Relaxed structures: Cu2GaAlO4

Biaxial strain was applied to Cu2GaAlO4 in the (001) plane. Positive strain is tensile. Indices refer to the conventional cell of the ordered crystal (Pnnm). On the hexagonal axes of the simpler crystal in which Al and Ga aren't told apart, (001) is of the type {11-20}. The atoms and the rest of the lattice relaxed, so that the only stress is the imposed one.

Cu2GaAlO4 (Pnnm), -1.5% biaxial strain in the (001) plane, relaxed in PBEsol (VASP):
{"group": "Pnnm", "cell": {"a": 4.979, "b": 11.184, "c": 2.942}, "sites": [["Al", "2c", 0, 0.5, 0], ["Cu", "4g", 0.1671, 0.2506, 0.5], ["Ga", "2a", 0, 0, 0], ["O", "4g", 0.1561, 0.4137, 0.5], ["O", "4g", 0.1766, 0.0874, 0.5]]}

Cu2GaAlO4 (Pnnm), -3% biaxial strain in the (001) plane, relaxed in PBEsol (VASP):
{"group": "Pnnm", "cell": {"a": 4.903, "b": 11.014, "c": 2.979}, "sites": [["Al", "2c", 0, 0.5, 0], ["Cu", "4g", 0.1674, 0.2504, 0.5], ["Ga", "2a", 0, 0, 0], ["O", "4g", 0.155, 0.4138, 0.5], ["O", "4g", 0.1755, 0.0868, 0.5]]}

Cu2GaAlO4 (Pnnm), -4.5% biaxial strain in the (001) plane, relaxed in PBEsol (VASP):
{"group": "Pnnm", "cell": {"a": 4.827, "b": 10.844, "c": 3.022}, "sites": [["Al", "2c", 0, 0.5, 0], ["Cu", "4g", 0.1675, 0.2502, 0.5], ["Ga", "2a", 0, 0, 0], ["O", "4g", 0.1536, 0.4141, 0.5], ["O", "4g", 0.1741, 0.0862, 0.5]]}

Cu2GaAlO4 (Pnnm), -4.5% biaxial strain in the (001) plane, other dimensions held, relaxed in PBEsol (VASP):
{"group": "Pnnm", "cell": {"a": 4.827, "b": 10.844, "c": 2.91}, "sites": [["Al", "2c", 0, 0.5, 0], ["Cu", "4g", 0.1668, 0.2505, 0.5], ["Ga", "2a", 0, 0, 0], ["O", "4g", 0.1539, 0.4136, 0.5], ["O", "4g", 0.1753, 0.0873, 0.5]]}
